Relaxed structures: Zr7C2N5

One point defect at a time was put into Zr7C2N5: N-on-C antisite; H interstitial. The perfect cell has 42 atoms. Its lattice was held, and the atoms relaxed.

Zr7C2N5 (C2/m), relaxed in r2SCAN:
{"group": "C2/m", "cell": {"a": 5.668, "b": 3.272, "c": 18.763, "beta": 95.78}, "sites": [["C", "4i", 0.1416, 0, 0.425], ["N", "2a", 0, 0, 0], ["N", "4i", 0.0731, 0.5, 0.7192], ["N", "4i", 0.2138, 0.5, 0.1413], ["Zr", "2d", 0, 0.5, 0.5], ["Zr", "4i", 0.0702, 0, 0.2104], ["Zr", "4i", 0.1431, 0.5, 0.929], ["Zr", "4i", 0.2143, 0, 0.6435]]}

Zr7C2N5 (C2/m), relaxed in PBEsol:
{"group": "C2/m", "cell": {"a": 5.624, "b": 3.247, "c": 18.611, "beta": 95.78}, "sites": [["C", "4i", 0.1418, 0, 0.4254], ["N", "2a", 0, 0, 0], ["N", "4i", 0.0729, 0.5, 0.7188], ["N", "4i", 0.2138, 0.5, 0.1412], ["Zr", "2d", 0, 0.5, 0.5], ["Zr", "4i", 0.0703, 0, 0.2107], ["Zr", "4i", 0.143, 0.5, 0.9291], ["Zr", "4i", 0.2145, 0, 0.644]]}

A neutral N-on-C antisite in Zr7C2N5 (C2/m), 42-atom cell, relaxed in r2SCAN:
42
Lattice="-4.9082 -2.8338 0 0 -5.6676 0 1.6361 0.9446 18.6676" pbc="T T T"
N -3.273 -5.667 0.007
N -1.636 -2.834 0.007
N 0 0 0.006
Zr -3.272 -3.778 1.332
Zr 0 -3.779 1.332
Zr -1.636 -0.945 1.334
N -1.634 -4.724 2.641
N -3.274 -1.89 2.641
N 0.001 -1.887 2.641
Zr -3.273 -5.667 3.937
Zr -1.635 -2.835 3.937
Zr 0.002 0.001 3.95
N -3.267 -3.781 5.272
N 0.001 -3.773 5.272
N -1.64 -0.947 5.272
Zr -1.649 -4.716 6.648
Zr -3.262 -1.883 6.649
Zr 0 -1.903 6.648
C -3.272 -5.667 7.935
C -1.635 -2.834 7.935
N 0.001 0.001 7.917
Zr -3.269 -3.781 9.334
Zr 0 -3.774 9.334
Zr -1.64 -0.947 9.333
C -1.639 -4.721 10.713
C -3.27 -1.888 10.712
C 0 -1.892 10.713
Zr -3.271 -5.666 12.007
Zr -1.634 -2.833 12.007
Zr 0.001 0.001 12.002
N -3.272 -3.78 13.416
N -0.001 -3.778 13.416
N -1.637 -0.945 13.416
Zr -1.635 -4.724 14.733
Zr -3.274 -1.89 14.731
Zr 0 -1.888 14.733
N -3.273 -5.668 16.026
N -1.637 -2.834 16.026
N 0.001 0.001 16.027
Zr -3.273 -3.779 17.342
Zr -0.001 -3.779 17.342
Zr -1.635 -0.944 17.341

A neutral N-on-C antisite in Zr7C2N5 (C2/m), 42-atom cell, relaxed in PBEsol:
42
Lattice="-4.8704 -2.8119 0 0 -5.6239 0 1.6235 0.9373 18.516" pbc="T T T"
N -3.247 -5.624 0.006
N -1.624 -2.812 0.006
N 0.001 0 0.005
Zr -3.247 -3.749 1.318
Zr 0 -3.749 1.318
Zr -1.623 -0.937 1.319
N -1.621 -4.687 2.619
N -3.249 -1.876 2.619
N 0 -1.872 2.619
Zr -3.247 -5.623 3.912
Zr -1.623 -2.813 3.912
Zr 0.001 0.001 3.921
N -3.242 -3.751 5.232
N 0.001 -3.744 5.232
N -1.628 -0.94 5.232
Zr -1.631 -4.683 6.586
Zr -3.241 -1.871 6.586
Zr -0.001 -1.884 6.586
C -3.247 -5.624 7.878
C -1.623 -2.812 7.878
N 0.001 0.001 7.864
Zr -3.247 -3.75 9.256
Zr 0 -3.749 9.256
Zr -1.624 -0.938 9.256
C -1.626 -4.685 10.621
C -3.244 -1.873 10.62
C 0 -1.878 10.621
Zr -3.246 -5.623 11.92
Zr -1.622 -2.811 11.92
Zr 0.001 0.001 11.917
N -3.247 -3.751 13.3
N -0.001 -3.748 13.3
N -1.624 -0.938 13.3
Zr -1.623 -4.687 14.607
Zr -3.248 -1.875 14.606
Zr 0 -1.874 14.607
N -3.247 -5.625 15.898
N -1.624 -2.812 15.898
N 0.001 0 15.899
Zr -3.248 -3.75 17.204
Zr -0.001 -3.75 17.204
Zr -1.623 -0.937 17.203

A neutral H interstitial in Zr7C2N5 (C2/m), 42-atom cell, relaxed in r2SCAN:
43
Lattice="-4.9082 -2.8338 0 0 -5.6676 0 1.6361 0.9446 18.6676" pbc="T T T"
Zr -3.259 -3.786 1.308
Zr 0.021 -3.787 1.309
Zr -1.618 -0.959 1.309
N -1.62 -4.732 2.615
N -3.259 -1.9 2.609
N 0.015 -1.895 2.609
Zr -3.269 -5.682 3.902
Zr -1.622 -2.829 3.902
Zr 0.023 -0.011 3.919
N -3.261 -3.783 5.228
N 0.014 -3.783 5.225
N -1.626 -0.953 5.224
Zr -1.678 -4.7 6.548
Zr -3.243 -7.54 6.628
Zr -0.001 -1.924 6.627
C -3.253 -5.674 7.925
C -1.62 -2.847 7.925
C 0.057 -0.032 7.908
H -0.869 -5.167 8.31
Zr -3.23 -3.803 9.341
Zr 0.053 -3.743 9.373
Zr -1.641 -1.008 9.374
C -1.604 -4.742 10.737
C -3.242 -1.908 10.738
C 0.031 -1.906 10.739
Zr -3.239 -5.678 12.032
Zr -1.608 -2.856 12.032
Zr 0.029 -0.015 12.02
N -3.246 -3.794 13.425
N 0.029 -3.793 13.427
N -1.611 -0.963 13.429
Zr -1.609 -4.738 14.738
Zr -3.25 -1.906 14.735
Zr 0.027 -1.903 14.736
N -3.25 -5.683 16.026
N -1.613 -2.847 16.026
N 0.024 -0.012 16.027
Zr -3.252 -3.791 17.334
Zr 0.02 -3.791 17.337
Zr -1.614 -0.956 17.332
N -1.615 -4.733 18.658
N -3.253 -1.899 18.658
N 0.019 -1.903 18.659

A neutral H interstitial in Zr7C2N5 (C2/m), 42-atom cell, relaxed in PBEsol:
43
Lattice="-4.8704 -2.8119 0 0 -5.6239 0 1.6235 0.9373 18.516" pbc="T T T"
Zr -3.231 -3.758 1.294
Zr 0.021 -3.759 1.295
Zr -1.605 -0.95 1.295
N -1.607 -4.696 2.592
N -3.233 -1.885 2.587
N 0.016 -1.881 2.587
Zr -3.241 -5.638 3.876
Zr -1.608 -2.811 3.876
Zr 0.021 -0.011 3.889
N -3.238 -3.753 5.188
N 0.015 -3.754 5.187
N -1.612 -0.947 5.186
Zr -1.658 -4.668 6.488
Zr -3.222 -1.862 6.564
Zr 0.001 -1.904 6.563
C -3.224 -5.631 7.867
C -1.606 -2.827 7.867
C 0.049 -0.027 7.856
H -0.9 -5.106 8.254
Zr -3.207 -3.772 9.265
Zr 0.055 -3.718 9.295
Zr -1.624 -1.001 9.296
C -1.59 -4.706 10.641
C -3.217 -1.895 10.647
C 0.033 -1.89 10.647
Zr -3.213 -5.636 11.943
Zr -1.595 -2.834 11.943
Zr 0.029 -0.015 11.935
N -3.22 -3.766 13.309
N 0.029 -3.764 13.311
N -1.597 -0.956 13.313
Zr -1.596 -4.702 14.612
Zr -3.223 -1.891 14.611
Zr 0.027 -1.889 14.611
N -3.223 -5.639 15.897
N -1.6 -2.825 15.897
N 0.024 -0.013 15.898
Zr -3.226 -3.762 17.196
Zr 0.021 -3.762 17.197
Zr -1.601 -0.949 17.194
N -1.602 -4.698 18.506
N -3.227 -1.885 18.505
N 0.02 -1.888 18.506
